Relaxed structures: YCd2SbO6

In YCd2SbO6, every Sb atom was replaced by P, As or Nb. Each began in the structure of YCd2SbO6, and the atoms and the lattice relaxed within its symmetry.

YCd2SbO6 (R3), relaxed in LDA (Quantum ESPRESSO):
{"group": "R3", "cell": {"a": 5.544, "c": 14.412}, "sites": [["Cd", "3a", 0, 0, 0.2228], ["Cd", "3a", 0, 0, 0.7273], ["O", "9b", 0.0275, 0.7322, 0.592], ["O", "9b", 0.0545, 0.3407, 0.0998], ["Sb", "3a", 0, 0, 0.5051], ["Y", "3a", 0, 0, 0]]}

YCd2PO6 (R-3), relaxed in PBEsol (our DFT code):
{"group": "R-3", "cell": {"a": 5.386, "c": 13.281}, "sites": [["Cd", "6c", 0, 0, 0.2438], ["O", "18f", 0.0468, 0.282, 0.0755], ["P", "3a", 0, 0, 0], ["Y", "3b", 0, 0, 0.5]]}

YCd2PO6 (R-3), relaxed in LDA (Quantum ESPRESSO):
{"group": "R-3", "cell": {"a": 5.345, "c": 13.159}, "sites": [["Cd", "6c", 0, 0, 0.2437], ["O", "18f", 0.0458, 0.2817, 0.0757], ["P", "3a", 0, 0, 0], ["Y", "3b", 0, 0, 0.5]]}

YCd2AsO6 (R3), relaxed in PBEsol (our DFT code):
{"group": "R3", "cell": {"a": 5.46, "c": 13.988}, "sites": [["As", "3a", 0, 0, 0.4945], ["Cd", "3a", 0, 0, 0.265], ["Cd", "3a", 0, 0, 0.7701], ["O", "9b", 0.0287, 0.4117, 0.2334], ["O", "9b", 0.083, 0.7051, 0.0801], ["Y", "3a", 0, 0, 0.999]]}

YCd2AsO6 (R3), relaxed in LDA (Quantum ESPRESSO):
{"group": "R3", "cell": {"a": 5.43, "c": 13.882}, "sites": [["As", "3a", 0, 0, 0.4947], ["Cd", "3a", 0, 0, 0.2657], ["Cd", "3a", 0, 0, 0.7697], ["O", "9b", 0.0271, 0.4092, 0.2339], ["O", "9b", 0.0811, 0.7035, 0.0796], ["Y", "3a", 0, 0, 0.9989]]}

YCd2NbO6 (R3), relaxed in PBEsol (our DFT code):
{"group": "R3", "cell": {"a": 5.577, "c": 14.546}, "sites": [["Cd", "3a", 0, 0, 0.2285], ["Cd", "3a", 0, 0, 0.7201], ["Nb", "3a", 0, 0, 0.5], ["O", "9b", 0.0267, 0.7337, 0.5934], ["O", "9b", 0.0558, 0.3437, 0.1011], ["Y", "3a", 0, 0, 0.9986]]}

YCd2NbO6 (R3), relaxed in LDA (Quantum ESPRESSO):
{"group": "R3", "cell": {"a": 5.534, "c": 14.405}, "sites": [["Cd", "3a", 0, 0, 0.2281], ["Cd", "3a", 0, 0, 0.7208], ["Nb", "3a", 0, 0, 0.5002], ["O", "9b", 0.0257, 0.7334, 0.5934], ["O", "9b", 0.0541, 0.342, 0.101], ["Y", "3a", 0, 0, 0.9986]]}

YCd2AsO6 (R3), held on the lattice of YCd2SbO6, relaxed in r2SCAN (our DFT code):
{"group": "R3", "cell": {"a": 5.599, "c": 14.551}, "sites": [["As", "3a", 0, 0, 0.493], ["Cd", "3a", 0, 0, 0.2696], ["Cd", "3a", 0, 0, 0.7783], ["O", "9b", 0.0296, 0.4135, 0.2297], ["O", "9b", 0.0857, 0.7049, 0.0794], ["Y", "3a", 0, 0, 0.001]]}

YCd2AsO6 (R3), held on the lattice of YCd2SbO6, relaxed in PBEsol (our DFT code):
{"group": "R3", "cell": {"a": 5.584, "c": 14.547}, "sites": [["As", "3a", 0, 0, 0.5071], ["Cd", "3a", 0, 0, 0.2211], ["Cd", "3a", 0, 0, 0.7303], ["O", "9b", 0.0372, 0.7501, 0.5877], ["O", "9b", 0.0778, 0.3609, 0.1032], ["Y", "3a", 0, 0, 0.9993]]}

YCd2AsO6 (R3), held on the lattice of YCd2SbO6, relaxed in LDA (Quantum ESPRESSO):
{"group": "R3", "cell": {"a": 5.544, "c": 14.411}, "sites": [["As", "3a", 0, 0, 0.5068], ["Cd", "3a", 0, 0, 0.2221], ["Cd", "3a", 0, 0, 0.7299], ["O", "9b", 0.0356, 0.748, 0.5881], ["O", "9b", 0.0752, 0.3592, 0.1026], ["Y", "3a", 0, 0, 0]]}
